Relaxed structures: CdSe

A uniaxial stress strained CdSe along [110]. Positive strain is tensile. The atoms and the rest of the lattice relaxed, so that the only stress is the imposed one.

CdSe (F-43m), -1% uniaxial strain along [110], relaxed in r2SCAN (VASP):
{"group": "Imm2", "cell": {"a": 4.297, "b": 4.339, "c": 6.184}, "sites": [["Cd", "2a", 0, 0, 0.001], ["Se", "2b", 0, 0.5, 0.249]]}

CdSe (F-43m), -1% uniaxial strain along [110], relaxed in PBEsol (Quantum ESPRESSO):
{"group": "Imm2", "cell": {"a": 4.263, "b": 4.306, "c": 6.135}, "sites": [["Cd", "2a", 0, 0, 0.001], ["Se", "2b", 0, 0.5, 0.249]]}

CdSe (F-43m), -1% uniaxial strain along [110], relaxed in WC (GPAW):
{"group": "Imm2", "cell": {"a": 4.255, "b": 4.297, "c": 6.123}, "sites": [["Cd", "2a", 0, 0, 0.001], ["Se", "2b", 0, 0.5, 0.249]]}

CdSe (F-43m), -1% uniaxial strain along [110], relaxed in mBEEF (VASP):
{"group": "Imm2", "cell": {"a": 4.316, "b": 4.358, "c": 6.208}, "sites": [["Cd", "2a", 0, 0, 0.0009], ["Se", "2b", 0, 0.5, 0.2491]]}

CdSe (F-43m), +1% uniaxial strain along [110], relaxed in r2SCAN (VASP):
{"group": "Imm2", "cell": {"a": 4.342, "b": 4.384, "c": 6.091}, "sites": [["Cd", "2a", 0, 0, 0.999], ["Se", "2b", 0, 0.5, 0.751]]}

CdSe (F-43m), +1% uniaxial strain along [110], relaxed in PBEsol (Quantum ESPRESSO):
{"group": "Imm2", "cell": {"a": 4.308, "b": 4.35, "c": 6.044}, "sites": [["Cd", "2a", 0, 0, 0.999], ["Se", "2b", 0, 0.5, 0.751]]}

CdSe (F-43m), +1% uniaxial strain along [110], relaxed in WC (GPAW):
{"group": "Imm2", "cell": {"a": 4.299, "b": 4.341, "c": 6.032}, "sites": [["Cd", "2a", 0, 0, 0.999], ["Se", "2b", 0, 0.5, 0.751]]}

CdSe (F-43m), +1% uniaxial strain along [110], relaxed in mBEEF (VASP):
{"group": "Imm2", "cell": {"a": 4.362, "b": 4.403, "c": 6.122}, "sites": [["Cd", "2a", 0, 0, 0.9992], ["Se", "2b", 0, 0.5, 0.7508]]}

CdSe (F-43m), +2% uniaxial strain along [110], relaxed in r2SCAN (VASP):
{"group": "Imm2", "cell": {"a": 4.344, "b": 4.427, "c": 6.042}, "sites": [["Cd", "2a", 0, 0, 0.998], ["Se", "2b", 0, 0.5, 0.752]]}

CdSe (F-43m), +2% uniaxial strain along [110], relaxed in PBEsol (Quantum ESPRESSO):
{"group": "Imm2", "cell": {"a": 4.309, "b": 4.393, "c": 5.997}, "sites": [["Cd", "2a", 0, 0, 0.0021], ["Se", "2b", 0, 0.5, 0.2479]]}

CdSe (F-43m), +2% uniaxial strain along [110], relaxed in WC (GPAW):
{"group": "Imm2", "cell": {"a": 4.301, "b": 4.384, "c": 5.985}, "sites": [["Cd", "2a", 0, 0, 0.9979], ["Se", "2b", 0, 0.5, 0.7521]]}

CdSe (F-43m), +2% uniaxial strain along [110], relaxed in mBEEF (VASP):
{"group": "Imm2", "cell": {"a": 4.365, "b": 4.447, "c": 6.077}, "sites": [["Cd", "2a", 0, 0, 0.0017], ["Se", "2b", 0, 0.5, 0.2483]]}

CdSe (F-43m), +2% uniaxial strain along [110], other dimensions held, relaxed in r2SCAN (VASP):
{"group": "Imm2", "cell": {"a": 4.341, "b": 4.427, "c": 6.138}, "sites": [["Cd", "2a", 0, 0, 0.002], ["Se", "2b", 0, 0.5, 0.248]]}

CdSe (F-43m), +2% uniaxial strain along [110], other dimensions held, relaxed in PBEsol (VASP):
{"group": "Imm2", "cell": {"a": 4.306, "b": 4.393, "c": 6.09}, "sites": [["Cd", "2a", 0, 0, 0.002], ["Se", "2b", 0, 0.5, 0.248]]}

CdSe (F-43m), +2% uniaxial strain along [110], other dimensions held, relaxed in WC (GPAW):
{"group": "Imm2", "cell": {"a": 4.298, "b": 4.384, "c": 6.079}, "sites": [["Cd", "2a", 0, 0, 0.002], ["Se", "2b", 0, 0.5, 0.248]]}

CdSe (F-43m), +2% uniaxial strain along [110], other dimensions held, relaxed in mBEEF (VASP):
{"group": "Imm2", "cell": {"a": 4.36, "b": 4.447, "c": 6.165}, "sites": [["Cd", "2a", 0, 0, 0.9984], ["Se", "2b", 0, 0.5, 0.7516]]}
